Relaxed structures: InGaPSb

In InGaPSb, one P atom in 8 (next to 1 Ga and 3 In) was replaced by N, Si or As. All runs used one cell of 32 atoms, in which the atoms and the lattice relaxed.

InGaPSb (P3m1), relaxed in PBEsol (VASP):
{"group": "P3m1", "cell": {"a": 4.219, "c": 13.992}, "sites": [["Ga", "1b", "1/3", "2/3", 0.2279], ["Ga", "1b", "1/3", "2/3", 0.7724], ["In", "1c", "2/3", "1/3", 0.0006], ["In", "1c", "2/3", "1/3", 0.495], ["P", "1b", "1/3", "2/3", 0.0592], ["P", "1c", "2/3", "1/3", 0.8171], ["Sb", "1b", "1/3", "2/3", 0.5824], ["Sb", "1c", "2/3", "1/3", 0.2957]]}

N substituting for P (next to 1 Ga and 3 In) in InGaPSb (P3m1), 1 in 8, relaxed in PBEsol (VASP):
{"group": "P3m1", "cell": {"a": 8.345, "c": 13.874}, "sites": [["Ga", "1a", 0, 0, 0.2275], ["Ga", "1a", 0, 0, 0.8], ["Ga", "3d", 0.0029, 0.5015, 0.7721], ["Ga", "3d", 0.5006, 0.0012, 0.2236], ["In", "1b", "1/3", "2/3", 0.4984], ["In", "1b", "1/3", "2/3", 0.998], ["In", "3d", 0.3018, 0.1509, 0.9919], ["In", "3d", 0.3291, 0.1646, 0.5107], ["N", "1a", 0, 0, 0.9423], ["P", "1b", "1/3", "2/3", 0.183], ["P", "3d", 0.328, 0.164, 0.1777], ["P", "3d", 0.5005, 0.0011, 0.9411], ["Sb", "1a", 0, 0, 0.4171], ["Sb", "1b", "1/3", "2/3", 0.6985], ["Sb", "3d", 0.3247, 0.1623, 0.7114], ["Sb", "3d", 0.5038, 0.0075, 0.4163]]}

Si substituting for P (next to 1 Ga and 3 In) in InGaPSb (P3m1), 1 in 8, relaxed in PBEsol (VASP):
{"group": "P3m1", "cell": {"a": 8.402, "c": 14.105}, "sites": [["Ga", "1a", 0, 0, 0.2266], ["Ga", "1a", 0, 0, 0.772], ["Ga", "3d", 0.5, 0.0001, 0.2259], ["Ga", "3d", 0.5012, 0.0025, 0.7754], ["In", "1b", "1/3", "2/3", 0.5105], ["In", "1b", "1/3", "2/3", 0.9973], ["In", "3d", 0.3285, 0.1642, 0.9999], ["In", "3d", 0.3367, 0.1684, 0.5056], ["P", "1b", "1/3", "2/3", 0.1806], ["P", "3d", 0.3352, 0.1676, 0.1832], ["P", "3d", 0.5016, 0.0031, 0.9419], ["Sb", "1a", 0, 0, 0.4169], ["Sb", "1b", "1/3", "2/3", 0.7076], ["Sb", "3d", 0.004, 0.502, 0.4155], ["Sb", "3d", 0.3338, 0.1669, 0.7023], ["Si", "1a", 0, 0, 0.939]]}

As substituting for P (next to 1 Ga and 3 In) in InGaPSb (P3m1), 1 in 8, relaxed in PBEsol (VASP):
{"group": "P3m1", "cell": {"a": 8.46, "c": 14.022}, "sites": [["As", "1a", 0, 0, 0.9399], ["Ga", "1a", 0, 0, 0.228], ["Ga", "1a", 0, 0, 0.7657], ["Ga", "3d", 0.0003, 0.5001, 0.2283], ["Ga", "3d", 0.5003, 0.0005, 0.7723], ["In", "1b", "1/3", "2/3", 0.5065], ["In", "1b", "1/3", "2/3", 0.9996], ["In", "3d", 0.3346, 0.1673, 0.5039], ["In", "3d", 0.3393, 0.1697, 0.001], ["P", "1b", "1/3", "2/3", 0.1829], ["P", "3d", 0.0001, 0.5001, 0.9408], ["P", "3d", 0.3344, 0.1672, 0.1841], ["Sb", "1a", 0, 0, 0.4181], ["Sb", "1b", "1/3", "2/3", 0.7056], ["Sb", "3d", 0.0017, 0.5009, 0.4178], ["Sb", "3d", 0.3354, 0.1677, 0.7029]]}
